Relaxed structures: Cu2In

The crystal structure of Cu2In was changed from Fd-3m to I4/mmm or Cmcm. The composition was held, and the atoms and the lattice relaxed within each structure's symmetry.

Cu2In (Fd-3m), relaxed in SOGGA11 (VASP):
{"group": "Fd-3m", "origin": 2, "cell": {"a": 7.278}, "sites": [["Cu", "16c", 0, 0, 0], ["In", "8b", 0.125, 0.125, 0.625]]}

Cu2In (Fd-3m), relaxed in optB88-vdW (SIESTA):
{"group": "Fd-3m", "origin": 2, "cell": {"a": 7.158}, "sites": [["Cu", "16c", 0, 0, 0], ["In", "8b", 0.125, 0.125, 0.625]]}

Cu2In (I4/mmm), unstable to distortion according to a learned potential, relaxed in SOGGA11 (VASP):
{"group": "I4/mmm", "cell": {"a": 3.295, "c": 8.911}, "sites": [["Cu", "4e", 0, 0, 0.3164], ["In", "2a", 0, 0, 0]]}

Cu2In (I4/mmm), unstable to distortion according to a learned potential, relaxed in r2SCAN+SOC (our DFT code):
{"group": "I4/mmm", "cell": {"a": 3.189, "c": 8.689}, "sites": [["Cu", "4e", 0, 0, 0.3162], ["In", "2a", 0, 0, 0]]}

Cu2In (I4/mmm), unstable to distortion according to a learned potential, relaxed in optB88-vdW (SIESTA):
{"group": "I4/mmm", "cell": {"a": 3.225, "c": 8.822}, "sites": [["Cu", "4e", 0, 0, 0.3143], ["In", "2a", 0, 0, 0]]}

Cu2In (Cmcm), relaxed in SOGGA11 (VASP):
{"group": "Cmcm", "cell": {"a": 9.077, "b": 4.888, "c": 4.423}, "sites": [["Cu", "8g", 0.1921, 0.1606, 0.75], ["In", "4c", 0, 0.283, 0.25]]}

Cu2In (Cmcm), relaxed in r2SCAN+SOC (our DFT code):
{"group": "Cmcm", "cell": {"a": 8.819, "b": 4.726, "c": 4.306}, "sites": [["Cu", "8g", 0.1926, 0.1618, 0.75], ["In", "4c", 0, 0.2813, 0.25]]}

Cu2In (Cmcm), relaxed in optB88-vdW (SIESTA):
{"group": "Cmcm", "cell": {"a": 8.975, "b": 4.841, "c": 4.314}, "sites": [["Cu", "8g", 0.1975, 0.1508, 0.75], ["In", "4c", 0, 0.2816, 0.25]]}
